Relaxed structures: Ga3AlP2As2

In Ga3AlP2As2, one Al atom in 4 was replaced by Zn, Cd or Pb. All runs used one cell of 32 atoms, in which the atoms and the lattice relaxed.

Ga3AlP2As2 (P1), relaxed in PBE:
32
Lattice="-5.7331 -1.989 6.489 1.1532 5.9626 6.4881 -8.0384 1.988 -6.489" pbc="T T T"
P -8.066 1.988 -4.035
Ga -5.8 1.989 -3.283
As -5.753 1.987 -0.806
P -9.161 3.975 -0.824
Ga -10.279 1.987 -0.052
Ga -3.393 1.988 -0.052
Ga -6.934 -0.001 0.053
Ga -0.048 0 0.053
Ga -6.934 3.975 0.053
As -10.301 1.987 2.422
As -3.416 1.987 2.422
As -3.415 5.963 2.422
P -6.913 -0.001 2.454
P -6.913 3.975 2.453
Ga -4.647 0 3.206
Ga -11.532 3.975 3.205
Ga -4.647 3.976 3.205
Al -7.974 1.987 3.277
Al -1.089 1.988 3.277
Al -7.974 5.963 3.277
As -4.601 -0.002 5.683
P -8.009 1.986 5.665
As -11.486 3.973 5.683
As -4.6 3.974 5.683
P -8.008 5.962 5.665
P -1.123 5.962 5.665
Ga -9.126 3.974 6.437
Ga -2.24 3.975 6.437
Ga -5.781 1.986 6.542
P -5.76 1.986 8.942
As -2.263 3.974 8.911
Al -6.821 3.974 9.766

Zn substituting for Al in Ga3AlP2As2 (P1), 1 in 4, relaxed in r2SCAN:
32
Lattice="-5.6782 -1.9672 6.4365 1.126 5.8993 6.4219 -7.9207 1.9589 -6.4027" pbc="T T T"
P -7.954 1.963 -3.981
Ga -5.71 1.986 -3.233
As -5.68 1.962 -0.782
P -9.046 3.919 -0.783
Ga -10.153 1.954 0.001
Ga -3.342 1.986 -0.033
Ga -6.837 -0.011 0.088
Ga -0.043 -0.001 0.05
Ga -6.831 3.937 0.089
P -6.839 -0.001 2.437
As -10.162 1.958 2.429
As -3.401 1.959 2.412
P -6.833 3.925 2.437
As -3.383 5.906 2.415
Ga -4.615 -0.012 3.177
Al -1.091 1.966 3.246
Ga -11.379 3.907 3.193
Ga -4.609 3.94 3.175
Zn -7.848 1.965 3.271
Al -7.863 5.881 3.257
As -4.566 0.001 5.628
P -7.933 1.962 5.621
As -11.345 3.928 5.642
As -4.56 3.922 5.623
P -7.923 5.89 5.634
P -1.129 5.901 5.617
Ga -9.01 3.913 6.409
Ga -2.229 3.93 6.382
Ga -5.744 1.965 6.49
As -2.258 3.927 8.824
P -5.706 1.96 8.862
Al -6.745 3.943 9.675

Zn substituting for Al in Ga3AlP2As2 (P1), 1 in 4, relaxed in PBE:
32
Lattice="-5.7419 -1.9858 6.5051 1.1433 5.9575 6.4952 -8.0142 1.9734 -6.4763" pbc="T T T"
P -8.055 1.979 -4.024
Ga -5.786 2.007 -3.273
As -5.746 1.979 -0.792
P -9.146 3.952 -0.801
Ga -10.27 1.97 -0.007
Ga -3.378 2.005 -0.036
Ga -6.923 -0.015 0.09
Ga -0.051 0 0.055
Ga -6.915 3.976 0.094
As -3.431 1.975 2.438
As -3.411 5.966 2.444
P -6.921 -0.006 2.463
As -10.267 1.973 2.451
P -6.912 3.964 2.466
Ga -4.674 -0.017 3.207
Ga -11.516 3.939 3.222
Ga -4.664 3.98 3.207
Zn -7.931 1.982 3.308
Al -1.1 1.986 3.287
Al -7.947 5.937 3.294
As -4.617 0.001 5.687
P -8.018 1.98 5.677
As -11.471 3.964 5.701
As -4.608 3.957 5.685
P -8.008 5.946 5.687
P -1.136 5.959 5.673
Ga -2.247 3.968 6.448
Ga -9.106 3.95 6.477
Ga -5.816 1.984 6.57
As -2.27 3.962 8.921
P -5.775 1.978 8.966
Al -6.815 3.98 9.784

Cd substituting for Al in Ga3AlP2As2 (P1), 1 in 4, relaxed in r2SCAN:
32
Lattice="-5.7038 -1.9775 6.472 1.1276 5.9325 6.4549 -7.9527 1.9721 -6.434" pbc="T T T"
P -8.006 1.986 -3.998
Ga -5.767 1.99 -3.23
As -5.707 1.979 -0.774
P -9.085 3.945 -0.786
Ga -10.209 1.967 -0.027
Ga -3.366 1.977 -0.001
Ga -0.045 -0.004 0.054
Ga -6.852 3.983 0.058
P -6.807 -0.115 2.394
As -10.335 1.972 2.396
As -3.423 1.953 2.442
P -6.794 4.066 2.397
As -3.394 5.97 2.453
Ga -4.614 -0.039 3.195
Ga -11.443 3.957 3.213
Ga -4.595 3.971 3.181
Cd -7.879 1.978 3.288
Al -1.103 1.976 3.267
Al -7.898 5.938 3.276
As -4.576 3.929 5.634
P -1.136 5.936 5.648
As -4.605 -0.004 5.651
As -11.386 3.97 5.663
P -7.958 5.925 5.664
P -7.98 1.977 5.797
Ga -2.24 3.952 6.408
Ga -5.753 1.975 6.549
Ga -9.059 3.959 6.482
Ga -5.726 5.902 6.508
P -5.741 1.963 8.926
As -2.254 3.938 8.858
Al -6.776 3.945 9.733

Cd substituting for Al in Ga3AlP2As2 (P1), 1 in 4, relaxed in PBE:
32
Lattice="-5.7672 -1.9981 6.5394 1.1421 5.9948 6.524 -8.0406 1.9888 -6.5017" pbc="T T T"
P -8.102 2.004 -4.035
Ga -5.838 2.012 -3.266
As -5.771 1.998 -0.78
P -9.182 3.981 -0.801
Ga -10.32 1.984 -0.033
Ga -3.399 1.997 -0.004
Ga -0.053 -0.003 0.059
Ga -6.931 4.024 0.065
P -6.889 -0.118 2.425
As -10.436 1.989 2.422
P -6.874 4.105 2.43
As -3.454 1.972 2.469
As -3.421 6.033 2.481
Ga -4.669 -0.043 3.225
Ga -11.574 3.992 3.244
Ga -4.647 4.014 3.212
Cd -7.96 1.997 3.323
Al -1.111 1.997 3.305
Al -7.978 5.999 3.313
As -4.657 -0.004 5.711
As -11.51 4.009 5.724
As -4.625 3.968 5.695
P -8.043 5.984 5.716
P -1.146 5.997 5.702
P -8.066 1.996 5.848
Ga -9.153 3.999 6.548
Ga -2.259 3.993 6.471
Ga -5.823 1.995 6.625
Ga -5.793 5.961 6.581
P -5.81 1.982 9.027
As -2.27 3.976 8.952
Al -6.844 3.983 9.839

Pb substituting for Al in Ga3AlP2As2 (P1), 1 in 4, spin-polarized, relaxed in r2SCAN:
32
Lattice="-5.7226 -1.9873 6.494 1.1418 5.9648 6.487 -8.0057 1.9868 -6.4779" pbc="T T T"
P -8.064 2.009 -4.028
Ga -5.833 1.984 -3.24
As -5.744 1.997 -0.782
P -9.139 3.974 -0.807
Ga -10.286 1.988 -0.081
Ga -3.408 1.95 0.015
Ga -6.895 4.019 0.005
Ga -0.052 -0.001 0.057
P -6.757 -0.251 2.328
P -6.746 4.22 2.346
As -10.489 1.99 2.353
As -3.43 1.954 2.456
As -3.399 6.024 2.474
Ga -4.596 -0.057 3.207
Ga -11.517 4.015 3.223
Ga -4.566 3.998 3.183
Pb -7.915 1.985 3.291
Al -1.103 1.985 3.283
Al -7.952 6.007 3.28
As -4.589 3.945 5.641
As -4.631 -0.005 5.665
As -11.438 4.007 5.673
P -7.999 5.965 5.673
P -1.132 5.966 5.673
P -8.021 1.993 5.976
Ga -2.249 3.977 6.429
Ga -9.127 4.019 6.523
Ga -5.752 5.927 6.473
Ga -5.747 1.987 6.597
As -2.239 3.949 8.889
P -5.754 1.967 8.977
Al -6.807 3.934 9.775

Pb substituting for Al in Ga3AlP2As2 (P1), 1 in 4, spin-polarized, relaxed in PBE:
32
Lattice="-5.7905 -2.0094 6.5582 1.1599 6.034 6.5559 -8.1124 2.0113 -6.5516" pbc="T T T"
P -8.177 2.031 -4.071
Ga -5.919 1.999 -3.28
As -5.813 2.019 -0.79
P -9.251 4.023 -0.828
Ga -10.409 2.012 -0.109
Ga -3.44 1.972 0.002
Ga -6.986 4.061 0.006
Ga -0.054 -0.003 0.06
P -6.853 -0.227 2.371
As -10.642 2.016 2.36
P -6.841 4.251 2.385
As -3.46 1.983 2.476
As -3.435 6.09 2.494
Ga -4.65 -0.052 3.236
Ga -4.624 4.044 3.22
Pb -8.05 2.013 3.312
Al -1.109 2.008 3.32
Ga -11.676 4.071 3.251
Al -8.048 6.077 3.314
As -4.681 -0.006 5.726
As -4.639 3.995 5.71
As -11.581 4.051 5.733
P -8.09 6.034 5.723
P -1.135 6.034 5.726
P -8.106 2.016 6.005
Ga -2.263 4.023 6.49
Ga -5.823 5.999 6.547
Ga -9.231 4.066 6.573
Ga -5.813 2.01 6.663
As -2.256 3.997 8.983
P -5.835 1.994 9.069
Al -6.884 3.983 9.878
